Tetragonal AuHg2AlSe4 from first principles

AuHg2AlSe4 was built from AgHg2AlSe4 (I-42m) by replacing Ag by Au.

Method
r2SCAN: meta-GGA DFT (VASP), gave the structure
HSE06: hybrid DFT (VASP), at the r2SCAN geometry
PBEsol: plane-wave DFT (VASP), relaxed for itself
PET-OMat-S: machine-learned potential, relaxed for itself

Computing times, on virtual CPUs of a shared Intel Xeon server
Method | k-points | One run
r2SCAN (VASP) | 6×6×6 | not given
r2SCAN (GPAW) | 6×6×6 | 4.4 min on 8 CPUs
PBEsol (VASP) | 6×6×6 | not given
rSCAN (GPAW) | 6×6×6 | 4.9 min on 8 CPUs
OFR2 (VASP) | 6×6×6 | not given
HSE06 (VASP) | 3×3×3 | not given
PET-OMat-S | n/a | under 1 s on 1 CPU
One run is the wall time to compute the 8-atom cell from scratch, at fixed geometry with those k-points, plus any analysis of its bands, orbitals and charges, which differs between methods. Semilocal runs correct the energies, forces and stresses of HSE06 (VASP) for a coarse k-mesh, and a single run's time leaves them out.

Spin-orbit coupling is left out of the properties listed below, though the crystal holds Hg. The HSE06 k-mesh is coarse, which can put its gap about 0.1 eV off.

Structure
data_AuHg2AlSe4
_symmetry_space_group_name_H-M 'I-42m'
_symmetry_Int_Tables_number 121
_cell_length_a 6.018
_cell_length_b 6.018
_cell_length_c 11.861
_cell_angle_alpha 90
_cell_angle_beta 90
_cell_angle_gamma 90
loop_
_atom_site_label
_atom_site_fract_x
_atom_site_fract_y
_atom_site_fract_z
Al1 0 0 0.5
Se1 0.2647 0.2647 0.113
Au1 0 0 0
Hg1 0 0.5 0.25

Al has 4 Se at 2.41 Å; Hg has 4 Se at 2.68 Å; Au has 4 Se at 2.62 Å.

Stability
At 0 K, PET-OMat-S finds no imaginary vibration in a supercell of 64 atoms.

Properties
Property | Method and value
Band gap (eV) | r2SCAN gives 0.00, HSE06 gives 0.37, PBEsol gives 0.00
Formation energy (eV/atom) | r2SCAN gives −0.405, PBEsol gives −0.318, PET-OMat-S gives −0.342
Volume per atom (Å³) | r2SCAN gives 26.84, PBEsol gives 26.36, PET-OMat-S gives 27.77
Bulk modulus (GPa) | PET-OMat-S gives 49

It has no band gap in r2SCAN.